Relaxed structures: HfTiO4

In HfTiO4, every Ti atom was replaced by V, Zr or Sn. Each began in the structure of HfTiO4, and the atoms and the lattice relaxed within its symmetry.

HfTiO4 (P4/mmm), unstable to distortion according to a learned potential, relaxed in PBEsol (VASP):
{"group": "P4/mmm", "cell": {"a": 3.472, "c": 4.91}, "sites": [["Hf", "1a", 0, 0, 0], ["O", "4i", 0, 0.5, 0.2574], ["Ti", "1d", 0.5, 0.5, 0.5]]}

HfVO4 (P4/mmm), spin-polarized, unstable to distortion according to a learned potential, relaxed in PBEsol (VASP):
{"group": "P4/mmm", "cell": {"a": 3.453, "c": 4.854}, "sites": [["Hf", "1a", 0, 0, 0], ["O", "4i", 0, 0.5, 0.2612], ["V", "1d", 0.5, 0.5, 0.5]]}

HfZrO4 (P4/mmm), unstable to distortion according to a learned potential, relaxed in PBEsol (VASP):
{"group": "P4/mmm", "cell": {"a": 3.566, "c": 5.044}, "sites": [["Hf", "1a", 0, 0, 0], ["O", "4i", 0, 0.5, 0.2478], ["Zr", "1d", 0.5, 0.5, 0.5]]}

HfSnO4 (P4/mmm), unstable to distortion according to a learned potential, relaxed in PBEsol (VASP):
{"group": "P4/mmm", "cell": {"a": 3.578, "c": 5.059}, "sites": [["Hf", "1a", 0, 0, 0], ["O", "4i", 0, 0.5, 0.248], ["Sn", "1d", 0.5, 0.5, 0.5]]}

HfZrO4 (P4/mmm), held on the lattice of HfTiO4, relaxed in PBEsol (VASP):
{"group": "P4/mmm", "cell": {"a": 3.472, "c": 4.91}, "sites": [["Hf", "1a", 0, 0, 0], ["O", "4i", 0, 0.5, 0.248], ["Zr", "1d", 0.5, 0.5, 0.5]]}
